Relaxed structures: SnS2

One point defect at a time was put into a sheet of SnS2: Sn-on-S antisite; S-on-Sn antisite. The perfect cell has 36 atoms. Its lattice was held, and the atoms relaxed.

A neutral Sn-on-S antisite in a sheet of SnS2, 36-atom cell, spin-polarized, relaxed in PBEsol (VASP):
36
Lattice="0 12.6242 0 -10.9329 -6.3121 0 0 0 15.9563" pbc="T T F"
S -1.908 1.002 6.337
S 0 4.307 6.337
S -9.025 7.315 6.337
S -7.269 -2.093 6.499
S -9.101 1.067 6.53
S -5.484 1.053 6.53
S -7.281 4.192 6.53
S -3.664 4.219 6.499
S -5.449 7.366 6.53
S -1.832 7.379 6.53
S -3.652 10.504 6.53
S 0 10.498 6.499
Sn -9.136 -3.171 7.794
Sn 0 0.03 7.794
Sn -1.797 3.141 7.794
Sn -7.294 0.002 8.018
Sn -3.64 0.002 7.972
Sn -9.106 3.159 8.018
Sn -5.466 3.15 8.018
Sn -7.293 6.314 7.972
Sn -3.639 6.314 8.018
Sn 0 6.307 7.972
Sn -5.467 9.463 8.018
Sn -1.827 9.472 8.018
S -9.143 -1.066 9.447
S -1.826 -1.018 9.447
S -3.617 2.083 9.447
S -1.79 5.247 9.447
S -9.106 5.295 9.447
S -7.316 8.395 9.447
S -5.47 -1.054 9.471
S -7.289 2.104 9.5
S -5.463 5.258 9.471
S -3.644 8.416 9.5
S 0 8.42 9.471
Sn 0 2.104 10.02
